Crystal record: ZnFeSb (P4/nmm)

This crystal was derived from CuFeSb (P4/nmm) by replacing Cu by Zn.

Our DFT code relaxed the cell in r2SCAN, with our DFT code's soft PAW datasets, plane waves to 500 eV, Gaussian smearing of 0.1 eV. That geometry also served for PBEsol+SOC (VASP). A copy was also relaxed with the hybrid HSE06 (our DFT code) and PBEsol (our DFT code).

Computing times, on virtual CPUs of a shared AMD EPYC server
Method | k-points | One run
r2SCAN (our DFT code) | 9×9×6 | 47 s on 1 CPU
PBEsol (our DFT code) | 9×9×6 | 30 s on 1 CPU
PBEsol+SOC (VASP) | 9×9×6 | not given
r2SCAN-L (VASP) | 9×9×6 | not given
r2SCAN+rVV10 (our DFT code) | 9×9×6 | 96 s on 1 CPU
HSE06 (our DFT code) | 7×7×5 | 48 s on 4 CPUs
HISS (our DFT code) | 7×7×5 | 86 s on 2 CPUs
PBEsol+DMFT (w2dynamics) | 10×10×8 | not given
One run is the wall time to compute the 6-atom cell from scratch, at fixed geometry with those k-points, plus any analysis of its bands, orbitals and charges, which differs between methods. DMFT's k-points and times are for primitive cells, which can have fewer atoms, and one run covers its bands and all the iterations of its loop.

The properties listed below are for a state with no moment on Fe. HSE06 tends to make a metal's bands too wide and its moments too large, so a GGA is often nearer to measurement. The density of states is a broadened average over interpolated bands, and can be 20% or more from the value at the Fermi level itself. A review of the runs doubts the highest phonon at Γ, volume per atom, density of states and formation energy from r2SCAN (our DFT code), r2SCAN+rVV10 (our DFT code), HSE06 (our DFT code) and HISS (our DFT code), as a missing or small moment may come from starting with too little spin, or none.

The crystal is tetragonal (P4/nmm). Its primitive cell in extended XYZ format, in Å:
6
Lattice="4.116 0 0 0 4.116 0 0 0 5.7634" pbc="T T T"
Fe 0 0 0
Fe 2.058 2.058 0
Zn 2.058 0 1.504
Zn 0 2.058 4.259
Sb 2.058 0 4.219
Sb 0 2.058 1.544

Property | Method and value
Formation energy (eV/atom) | r2SCAN gives 0.186, HSE06 gives 0.404, PBEsol gives −0.022
Volume per atom (Å³) | r2SCAN gives 16.27, HSE06 gives 16.20, PBEsol gives 15.97
Bulk modulus (GPa) | PBEsol gives 119
Density of states at E_F (states/eV per atom) | r2SCAN gives 0.60, HSE06 gives 0.35, PBEsol gives 0.74, PBEsol+SOC gives 0.72
Shear modulus (GPa) | PBEsol gives 64
Debye temperature from elasticity (K) | PBEsol gives 364
Highest phonon at Γ (cm⁻¹) | r2SCAN gives 266, PBEsol gives 263

It has no band gap in r2SCAN, and the states at the Fermi level are mainly Fe d. It has none in HSE06 or HISS either. Dynamical mean-field theory (PBEsol+DMFT in w2dynamics; U = 6.6 eV and J = 0.82 eV on Fe d; a static U of 2 eV on Sb p) describes the paramagnet at 600 K. Such results depend on U and J, and some true Mott insulators stay metals. The paramagnet is a Fermi liquid. It has a mass enhancement of 1.6 and no large unscreened d moment.

At 0 K, r2SCAN finds no imaginary vibration at the zone centre. In r2SCAN it is unstable against its elements.